Relaxed structures from a DFT study of interstitial Cr in MoS2 (P63/mmc)

They can include metastable forms and reference structures, such as a clean host or a free molecule. Learned potentials proposed many of the starting structures, and made any amorphous part.

A periodic cell (CrMo18S36, charge -4), relaxed in HSE06:
55
Lattice="9.5196 0 0 4.7598 8.2442 0 0 0 12.4361" pbc="T T T"
Cr 3.156 1.824 0.535
S 1.532 0.889 1.489
S 4.798 0.909 1.498
S 3.184 3.698 1.5
S 7.931 0.949 1.648
S 6.345 3.664 1.598
S 9.527 3.665 1.607
S 4.781 6.4 1.643
S 7.936 6.415 1.609
S 11.099 6.407 1.647
Mo 3.17 1.834 3.142
Mo 7.928 4.574 3.147
Mo 12.69 7.323 3.141
Mo 6.332 1.875 3.179
Mo 9.515 1.869 3.186
Mo 4.789 4.553 3.177
Mo 11.076 4.563 3.181
Mo 6.375 7.3 3.185
Mo 9.488 7.302 3.182
S 1.606 0.925 4.679
S 4.74 0.919 4.68
S 7.925 0.907 4.689
S 3.169 3.651 4.682
S 6.36 3.673 4.711
S 9.504 3.673 4.703
S 4.75 6.413 4.689
S 7.932 6.392 4.702
S 11.118 6.419 4.685
S 9.502 1.844 7.741
S 6.365 1.851 7.746
S 11.082 4.588 7.749
S 6.344 7.306 7.739
S 9.521 7.301 7.744
S 3.176 1.835 7.752
S 4.788 4.584 7.751
S 7.941 4.582 7.774
S 12.692 7.328 7.763
Mo 1.561 0.898 9.245
Mo 4.791 0.892 9.245
Mo 3.172 3.703 9.25
Mo 7.935 0.925 9.293
Mo 6.361 3.669 9.301
Mo 9.53 3.658 9.302
Mo 4.77 6.414 9.292
Mo 7.932 6.426 9.298
Mo 11.1 6.409 9.285
S 6.326 1.821 10.822
S 9.541 1.812 10.83
S 4.746 4.571 10.821
S 7.941 4.586 10.834
S 11.124 4.575 10.827
S 9.524 7.345 10.825
S 12.69 7.327 10.825
S 6.341 7.354 10.83
S 3.164 1.827 10.903

A periodic cell (CrMo18S36, charge +3, net moment 5 μB), relaxed in HSE06:
55
Lattice="9.5196 0 0 4.7598 8.2442 0 0 0 12.4361" pbc="T T T"
S 4.753 0.914 1.625
S 7.946 0.923 1.635
S 3.166 3.661 1.623
S 6.347 3.665 1.609
S 9.519 3.667 1.632
S 4.767 6.434 1.632
S 7.934 6.413 1.633
S 11.098 6.41 1.632
S 1.613 0.937 1.66
Mo 6.329 1.837 3.144
Mo 4.754 4.567 3.139
Mo 3.189 1.843 3.168
Mo 9.521 1.844 3.183
Mo 7.921 4.575 3.16
Mo 11.102 4.577 3.164
Mo 6.355 7.328 3.181
Mo 9.513 7.328 3.166
Mo 12.677 7.322 3.171
S 1.599 0.928 4.7
S 4.77 0.925 4.693
S 7.919 0.925 4.684
S 3.184 3.676 4.69
S 6.33 3.661 4.679
S 9.514 3.675 4.697
S 4.757 6.403 4.681
S 7.935 6.408 4.697
S 11.103 6.414 4.696
S 3.176 1.831 7.734
S 6.344 1.836 7.733
S 9.522 1.841 7.748
S 4.765 4.569 7.733
S 11.095 4.568 7.74
S 6.359 7.32 7.746
S 9.508 7.319 7.737
S 12.68 7.316 7.729
S 7.949 4.583 7.751
Mo 7.924 0.916 9.248
Mo 4.758 6.401 9.247
Mo 1.602 0.922 9.259
Mo 4.766 0.917 9.264
Mo 3.177 3.667 9.265
Mo 6.358 3.67 9.27
Mo 9.525 3.677 9.29
Mo 7.95 6.407 9.285
Mo 11.09 6.402 9.261
S 3.181 1.834 10.797
S 6.344 1.831 10.797
S 9.512 1.81 10.798
S 4.76 4.577 10.797
S 7.932 4.579 10.82
S 11.113 4.583 10.807
S 6.333 7.322 10.794
S 9.526 7.33 10.804
S 12.666 7.307 10.769
Cr -0.001 0 12.433

A periodic cell (CrMo18S36, charge -2, net moment 2 μB), relaxed in HSE06:
55
Lattice="9.5196 0 0 4.7598 8.2442 0 0 0 12.4361" pbc="T T T"
Cr 0.001 0.001 0.014
S 4.758 0.924 1.625
S 3.176 3.665 1.625
S 6.35 3.671 1.626
S 9.52 3.709 1.573
S 7.97 6.397 1.575
S 11.075 6.399 1.579
S 1.578 0.916 1.652
S 7.931 0.928 1.659
S 4.764 6.41 1.662
Mo 7.961 4.598 3.144
Mo 11.082 4.59 3.144
Mo 9.514 7.307 3.144
Mo 3.178 1.838 3.155
Mo 6.329 1.842 3.158
Mo 9.51 1.964 3.161
Mo 4.757 4.563 3.16
Mo 6.452 7.258 3.162
Mo 12.584 7.268 3.16
S 1.565 0.907 4.661
S 4.756 0.918 4.679
S 7.948 0.915 4.657
S 3.167 3.665 4.68
S 6.359 3.674 4.679
S 9.521 3.716 4.718
S 4.761 6.431 4.657
S 7.976 6.392 4.718
S 11.07 6.394 4.713
S 3.169 1.826 7.743
S 6.309 1.84 7.729
S 9.527 1.84 7.748
S 4.753 4.537 7.725
S 7.916 4.568 7.743
S 11.112 4.588 7.744
S 6.357 7.326 7.749
S 9.53 7.323 7.746
S 12.722 7.343 7.762
Mo 1.605 0.928 9.274
Mo 4.753 0.919 9.285
Mo 7.887 0.991 9.268
Mo 6.324 3.648 9.283
Mo 3.176 3.653 9.284
Mo 9.519 3.685 9.266
Mo 4.802 6.326 9.266
Mo 7.951 6.398 9.268
Mo 11.113 6.414 9.272
S 3.165 1.825 10.823
S 6.315 1.837 10.835
S 9.519 1.857 10.8
S 4.752 4.543 10.836
S 7.924 4.57 10.807
S 11.104 4.586 10.807
S 6.366 7.311 10.798
S 9.527 7.315 10.808
S 12.716 7.335 10.782

A periodic cell (CrMo18S36, charge +2, net moment 4 μB), relaxed in DD-RSH-CAM:
55
Lattice="9.5196 0 0 4.7598 8.2442 0 0 0 12.4361" pbc="T T T"
S 4.754 0.918 1.619
S 7.935 0.928 1.639
S 3.169 3.663 1.616
S 6.346 3.666 1.605
S 9.518 3.666 1.623
S 4.765 6.425 1.634
S 7.932 6.415 1.623
S 11.098 6.411 1.623
S 1.621 0.943 1.664
Mo 6.33 1.838 3.142
Mo 4.755 4.568 3.137
Mo 3.19 1.843 3.165
Mo 9.52 1.843 3.177
Mo 7.924 4.576 3.15
Mo 11.102 4.577 3.155
Mo 6.356 7.329 3.175
Mo 9.514 7.327 3.156
Mo 12.676 7.323 3.166
S 1.6 0.927 4.703
S 4.77 0.921 4.693
S 7.919 0.923 4.689
S 3.183 3.676 4.69
S 6.333 3.662 4.68
S 9.514 3.674 4.694
S 4.757 6.403 4.686
S 7.935 6.406 4.694
S 11.099 6.41 4.693
S 3.18 1.834 7.737
S 6.343 1.838 7.735
S 9.522 1.841 7.744
S 4.765 4.571 7.735
S 7.946 4.582 7.749
S 11.096 4.568 7.739
S 6.36 7.321 7.74
S 9.509 7.323 7.736
S 12.679 7.318 7.726
Mo 1.603 0.921 9.264
Mo 4.765 0.917 9.274
Mo 7.923 0.916 9.254
Mo 3.177 3.667 9.275
Mo 6.355 3.668 9.279
Mo 9.524 3.676 9.293
Mo 4.759 6.401 9.252
Mo 7.949 6.406 9.287
Mo 11.089 6.401 9.265
S 3.18 1.833 10.807
S 6.347 1.829 10.806
S 9.514 1.819 10.796
S 4.76 4.578 10.806
S 7.933 4.578 10.824
S 11.11 4.582 10.813
S 6.344 7.316 10.791
S 9.525 7.326 10.81
S 12.657 7.301 10.765
Cr -0.001 0 12.433

A periodic cell (CrMo18S36, charge +1, net moment 5 μB), relaxed in DD-RSH-CAM:
55
Lattice="9.5196 0 0 4.7598 8.2442 0 0 0 12.4361" pbc="T T T"
S 1.605 0.931 1.636
S 4.761 0.926 1.625
S 7.913 0.936 1.636
S 3.178 3.667 1.624
S 6.344 3.668 1.624
S 9.52 3.672 1.619
S 4.763 6.389 1.637
S 7.936 6.416 1.619
S 11.105 6.416 1.619
Mo 3.181 1.839 3.164
Mo 6.33 1.841 3.167
Mo 9.516 1.841 3.162
Mo 4.756 4.564 3.168
Mo 7.929 4.581 3.153
Mo 11.105 4.58 3.152
Mo 6.35 7.324 3.162
Mo 9.517 7.331 3.152
Mo 12.683 7.325 3.16
S 1.589 0.921 4.688
S 4.759 0.92 4.695
S 7.93 0.921 4.688
S 3.172 3.667 4.696
S 6.351 3.67 4.698
S 9.521 3.672 4.687
S 4.759 6.412 4.689
S 7.937 6.415 4.687
S 11.105 6.416 4.686
S 3.174 1.829 7.744
S 6.342 1.829 7.742
S 9.519 1.832 7.741
S 4.758 4.572 7.742
S 7.928 4.575 7.732
S 11.107 4.577 7.733
S 6.349 7.323 7.742
S 9.52 7.324 7.734
S 12.69 7.323 7.742
Mo 1.596 0.919 9.269
Mo 4.762 0.913 9.277
Mo 7.929 0.92 9.267
Mo 3.174 3.664 9.277
Mo 6.35 3.663 9.276
Mo 9.523 3.68 9.262
Mo 4.763 6.403 9.267
Mo 7.949 6.404 9.263
Mo 11.097 6.405 9.265
S 3.174 1.828 10.811
S 6.343 1.828 10.81
S 9.516 1.855 10.792
S 4.759 4.572 10.81
S 7.934 4.576 10.806
S 11.101 4.577 10.805
S 6.366 7.308 10.793
S 9.518 7.318 10.805
S 12.674 7.313 10.793
Cr 9.518 -0.001 12.433

A periodic cell (CrMo18S36, net moment 4 μB), relaxed in DD-RSH-CAM:
55
Lattice="9.5196 0 0 4.7598 8.2442 0 0 0 12.4361" pbc="T T T"
Cr 3.141 1.844 0.411
S 1.482 0.839 1.694
S 4.843 0.863 1.705
S 7.931 0.924 1.694
S 6.348 3.663 1.69
S 9.523 3.662 1.684
S 3.185 3.807 1.682
S 4.762 6.421 1.681
S 7.935 6.383 1.681
S 11.105 6.418 1.683
Mo 6.354 1.842 3.232
Mo 9.499 1.843 3.229
Mo 3.164 1.907 3.189
Mo 4.778 4.607 3.229
Mo 7.935 4.564 3.214
Mo 11.092 4.601 3.222
Mo 6.346 7.249 3.235
Mo 9.508 7.266 3.226
Mo 12.687 7.323 3.218
S 1.617 0.91 4.721
S 4.728 0.911 4.723
S 3.178 3.689 4.747
S 7.933 0.916 4.757
S 6.354 3.667 4.755
S 9.522 3.665 4.752
S 4.754 6.417 4.77
S 7.939 6.38 4.759
S 11.106 6.415 4.755
S 3.174 1.832 7.664
S 6.372 1.84 7.688
S 9.496 1.837 7.689
S 4.782 4.596 7.688
S 7.935 4.579 7.715
S 11.086 4.594 7.688
S 6.342 7.304 7.688
S 9.524 7.303 7.688
S 12.692 7.327 7.716
Mo 1.563 0.902 9.185
Mo 4.793 0.902 9.185
Mo 7.936 0.92 9.243
Mo 3.177 3.701 9.185
Mo 6.35 3.666 9.239
Mo 9.527 3.664 9.24
Mo 4.767 6.414 9.242
Mo 7.937 6.418 9.239
Mo 11.106 6.412 9.241
S 3.174 1.832 10.599
S 6.335 1.823 10.764
S 9.533 1.822 10.764
S 4.749 4.574 10.763
S 7.935 4.579 10.777
S 11.119 4.573 10.765
S 6.347 7.34 10.763
S 9.521 7.34 10.764
S 12.693 7.325 10.779

A periodic cell (CrMo18S36, charge -1, net moment 3 μB), relaxed in DD-RSH-CAM:
55
Lattice="9.5196 0 0 4.7598 8.2442 0 0 0 12.4361" pbc="T T T"
Cr 3.16 1.848 0.378
S 1.504 0.849 1.703
S 4.837 0.858 1.694
S 7.929 0.925 1.691
S 6.347 3.662 1.687
S 9.527 3.66 1.683
S 3.184 3.809 1.672
S 4.759 6.422 1.674
S 7.934 6.382 1.681
S 11.106 6.417 1.681
Mo 6.35 1.839 3.229
Mo 9.502 1.836 3.23
Mo 3.161 1.913 3.191
Mo 4.774 4.612 3.226
Mo 7.935 4.562 3.213
Mo 11.099 4.6 3.224
Mo 6.341 7.253 3.232
Mo 9.508 7.263 3.229
Mo 12.69 7.325 3.216
S 1.615 0.907 4.721
S 4.723 0.913 4.725
S 7.927 0.916 4.758
S 3.179 3.693 4.75
S 6.35 3.665 4.755
S 9.524 3.662 4.755
S 4.751 6.419 4.772
S 7.934 6.378 4.76
S 11.11 6.414 4.76
S 3.173 1.797 7.69
S 6.39 1.865 7.667
S 9.462 1.86 7.658
S 4.777 4.595 7.694
S 7.937 4.583 7.72
S 11.089 4.587 7.694
S 6.349 7.304 7.698
S 9.53 7.291 7.696
S 12.696 7.335 7.725
Mo 1.47 0.929 9.185
Mo 4.874 0.905 9.186
Mo 7.933 0.946 9.243
Mo 3.176 3.69 9.186
Mo 6.354 3.668 9.242
Mo 9.519 3.656 9.242
Mo 4.765 6.415 9.244
Mo 7.947 6.406 9.243
Mo 11.116 6.407 9.243
S 3.172 1.782 10.566
S 6.351 1.845 10.788
S 9.502 1.841 10.798
S 4.741 4.57 10.762
S 7.936 4.58 10.777
S 11.123 4.563 10.762
S 6.348 7.341 10.764
S 9.531 7.327 10.767
S 12.695 7.334 10.773

A periodic cell (CrMo18S36, charge -2, net moment 4 μB), relaxed in DD-RSH-CAM:
55
Lattice="9.5196 0 0 4.7598 8.2442 0 0 0 12.4361" pbc="T T T"
Cr 9.518 0 -0.001
S 4.762 0.923 1.636
S 3.183 3.675 1.643
S 6.343 3.681 1.641
S 9.52 3.665 1.62
S 7.966 6.397 1.59
S 11.082 6.393 1.6
S 1.607 0.934 1.652
S 7.903 0.944 1.651
S 4.762 6.434 1.668
Mo 3.188 1.838 3.173
Mo 6.321 1.85 3.177
Mo 9.508 1.856 3.171
Mo 4.761 4.565 3.184
Mo 7.955 4.59 3.158
Mo 11.081 4.579 3.158
Mo 6.456 7.298 3.171
Mo 9.515 7.311 3.154
Mo 12.585 7.314 3.171
S 1.586 0.921 4.69
S 4.757 0.911 4.696
S 7.923 0.929 4.691
S 3.167 3.671 4.698
S 6.359 3.681 4.702
S 9.517 3.665 4.702
S 7.973 6.395 4.724
S 11.073 6.392 4.714
S 4.761 6.452 4.671
S 6.306 1.849 7.705
S 3.205 1.853 7.715
S 4.761 4.58 7.727
S 7.92 4.563 7.728
S 11.112 4.574 7.731
S 6.356 7.315 7.738
S 9.522 7.333 7.734
S 12.693 7.323 7.739
S 9.518 1.792 7.759
Mo 9.518 3.679 9.246
Mo 1.694 0.93 9.258
Mo 4.764 0.933 9.275
Mo 7.823 0.946 9.258
Mo 3.198 3.665 9.271
Mo 6.324 3.655 9.271
Mo 4.772 6.388 9.258
Mo 7.957 6.394 9.252
Mo 11.091 6.406 9.257
S 6.312 1.847 10.839
S 9.517 1.81 10.761
S 3.197 1.852 10.829
S 4.759 4.58 10.81
S 7.935 4.563 10.788
S 11.097 4.57 10.786
S 6.375 7.3 10.778
S 9.517 7.321 10.794
S 12.672 7.311 10.776

A periodic cell (CrMo18S36, charge -4), relaxed in DD-RSH-CAM:
55
Lattice="9.5196 0 0 4.7598 8.2442 0 0 0 12.4361" pbc="T T T"
Cr 3.155 1.828 0.516
S 1.527 0.886 1.504
S 4.798 0.911 1.523
S 3.188 3.698 1.528
S 6.349 3.666 1.605
S 9.525 3.664 1.61
S 4.778 6.402 1.647
S 7.936 6.414 1.615
S 7.931 0.945 1.652
S 11.101 6.408 1.651
Mo 12.688 7.322 3.149
Mo 3.176 1.837 3.174
Mo 6.334 1.872 3.179
Mo 9.514 1.865 3.188
Mo 4.787 4.556 3.177
Mo 7.929 4.576 3.156
Mo 11.079 4.562 3.184
Mo 6.37 7.301 3.189
Mo 9.489 7.304 3.188
S 1.601 0.922 4.692
S 4.747 0.915 4.696
S 7.925 0.908 4.7
S 3.169 3.658 4.696
S 6.361 3.673 4.718
S 9.504 3.671 4.712
S 4.752 6.411 4.699
S 7.931 6.395 4.71
S 11.115 6.417 4.693
S 3.176 1.833 7.741
S 9.499 1.843 7.731
S 6.367 1.851 7.734
S 4.787 4.585 7.741
S 11.085 4.589 7.739
S 6.343 7.305 7.728
S 9.523 7.3 7.73
S 7.942 4.584 7.765
S 12.69 7.328 7.753
Mo 1.557 0.894 9.24
Mo 4.792 0.886 9.239
Mo 3.172 3.703 9.247
Mo 7.933 0.921 9.287
Mo 6.361 3.669 9.29
Mo 9.533 3.656 9.293
Mo 4.766 6.417 9.284
Mo 7.934 6.433 9.289
Mo 11.1 6.412 9.277
S 6.321 1.825 10.818
S 9.543 1.813 10.827
S 4.749 4.571 10.816
S 7.942 4.588 10.825
S 11.124 4.575 10.824
S 9.521 7.346 10.824
S 12.689 7.327 10.827
S 6.344 7.355 10.826
S 3.167 1.823 10.851

A periodic cell (CrMo18S36, charge +3, net moment 5 μB), relaxed in DD-RSH-CAM:
55
Lattice="9.5196 0 0 4.7598 8.2442 0 0 0 12.4361" pbc="T T T"
S 4.753 0.915 1.629
S 7.941 0.926 1.644
S 3.167 3.661 1.627
S 6.346 3.665 1.614
S 9.519 3.668 1.637
S 4.767 6.427 1.641
S 7.934 6.413 1.637
S 11.098 6.41 1.636
S 1.617 0.939 1.67
Mo 4.754 4.565 3.146
Mo 3.19 1.844 3.173
Mo 6.327 1.838 3.15
Mo 9.52 1.844 3.188
Mo 7.92 4.574 3.164
Mo 11.102 4.577 3.168
Mo 6.355 7.327 3.186
Mo 9.513 7.328 3.169
Mo 12.677 7.322 3.175
S 1.6 0.928 4.704
S 4.77 0.925 4.697
S 7.919 0.925 4.688
S 3.184 3.676 4.694
S 6.331 3.662 4.684
S 9.514 3.676 4.699
S 4.757 6.403 4.685
S 7.936 6.408 4.699
S 11.103 6.414 4.698
S 3.176 1.83 7.732
S 6.343 1.836 7.73
S 9.522 1.841 7.744
S 4.764 4.568 7.73
S 7.948 4.583 7.746
S 11.095 4.568 7.735
S 6.359 7.319 7.742
S 9.508 7.319 7.732
S 12.679 7.316 7.726
Mo 7.924 0.917 9.244
Mo 4.759 6.4 9.242
Mo 1.601 0.922 9.255
Mo 4.766 0.916 9.26
Mo 3.177 3.667 9.262
Mo 6.359 3.67 9.266
Mo 9.525 3.679 9.284
Mo 7.951 6.406 9.279
Mo 11.089 6.401 9.256
S 3.181 1.834 10.793
S 6.344 1.831 10.792
S 9.512 1.817 10.789
S 4.76 4.576 10.793
S 7.933 4.579 10.816
S 11.112 4.583 10.802
S 6.338 7.319 10.785
S 9.526 7.329 10.8
S 12.662 7.305 10.759
Cr -0.001 0 12.433

A periodic cell (CrMo18S36, charge -2, net moment 2 μB), relaxed in DD-RSH-CAM:
55
Lattice="9.5196 0 0 4.7598 8.2442 0 0 0 12.4361" pbc="T T T"
S 4.751 0.931 1.63
S 7.908 0.936 1.646
S 3.176 3.657 1.632
S 6.354 3.673 1.631
S 9.527 3.703 1.601
S 4.759 6.38 1.644
S 7.964 6.407 1.603
S 11.114 6.42 1.614
S 1.568 0.912 1.661
Mo 3.167 1.831 3.168
Mo 6.327 1.847 3.171
Mo 9.478 1.92 3.172
Mo 4.76 4.557 3.173
Mo 7.954 4.596 3.154
Mo 11.103 4.592 3.154
Mo 6.391 7.253 3.17
Mo 9.527 7.326 3.152
Mo 12.673 7.314 3.165
S 1.556 0.902 4.677
S 4.75 0.92 4.694
S 7.922 0.918 4.69
S 3.166 3.656 4.696
S 6.364 3.676 4.696
S 9.526 3.709 4.712
S 4.752 6.403 4.692
S 7.97 6.405 4.707
S 11.11 6.419 4.695
S 3.21 1.851 7.709
S 6.303 1.852 7.704
S 4.758 4.528 7.705
S 7.919 4.569 7.741
S 11.112 4.578 7.74
S 9.523 7.326 7.741
S 9.518 1.814 7.761
S 6.332 7.328 7.763
S 12.713 7.337 7.757
Mo 4.765 0.936 9.277
Mo 1.695 0.977 9.259
Mo 7.828 0.986 9.257
Mo 6.319 3.647 9.277
Mo 3.197 3.655 9.277
Mo 9.521 3.682 9.259
Mo 4.769 6.283 9.259
Mo 7.951 6.401 9.262
Mo 11.1 6.406 9.263
S 3.203 1.845 10.841
S 6.31 1.847 10.845
S 9.515 1.838 10.754
S 4.759 4.536 10.847
S 7.929 4.572 10.794
S 11.102 4.579 10.795
S 6.352 7.315 10.757
S 9.521 7.319 10.795
S 12.696 7.326 10.764
Cr 14.272 8.241 12.423

A periodic cell (CrMo18S36, charge -4, net moment 2 μB), relaxed in DD-RSH-CAM:
55
Lattice="9.5196 0 0 4.7598 8.2442 0 0 0 12.4361" pbc="T T T"
Cr 3.24 1.832 0.417
S 4.907 0.814 1.649
S 6.331 3.685 1.632
S 3.174 3.819 1.613
S 7.895 6.383 1.64
S 1.531 0.89 1.691
S 7.922 0.913 1.666
S 9.502 3.665 1.673
S 4.759 6.423 1.662
S 11.101 6.402 1.672
Mo 9.449 1.84 3.216
Mo 3.274 1.901 3.179
Mo 6.37 1.913 3.207
Mo 4.775 4.603 3.2
Mo 7.893 4.577 3.192
Mo 11.082 4.593 3.204
Mo 9.455 7.2 3.211
Mo 6.341 7.265 3.212
Mo 12.692 7.309 3.192
S 1.64 0.948 4.676
S 4.787 0.869 4.708
S 7.912 0.899 4.745
S 3.171 3.692 4.731
S 9.503 3.674 4.726
S 4.749 6.416 4.741
S 11.109 6.401 4.729
S 6.336 3.691 4.761
S 7.898 6.375 4.758
S 6.353 1.846 7.729
S 9.513 1.842 7.723
S 3.171 1.865 7.733
S 4.809 4.61 7.701
S 7.936 4.575 7.73
S 11.061 4.609 7.707
S 6.347 7.275 7.682
S 9.509 7.271 7.687
S 12.691 7.329 7.743
Mo 1.557 0.811 9.213
Mo 4.794 0.815 9.209
Mo 3.186 3.827 9.215
Mo 7.937 0.915 9.261
Mo 6.359 3.7 9.264
Mo 9.517 3.692 9.264
Mo 4.782 6.41 9.261
Mo 7.928 6.398 9.259
Mo 11.084 6.41 9.259
S 3.167 1.868 10.603
S 6.323 1.824 10.77
S 9.54 1.822 10.776
S 4.777 4.595 10.802
S 7.936 4.579 10.804
S 11.091 4.598 10.797
S 6.351 7.309 10.814
S 9.507 7.306 10.805
S 12.69 7.327 10.787
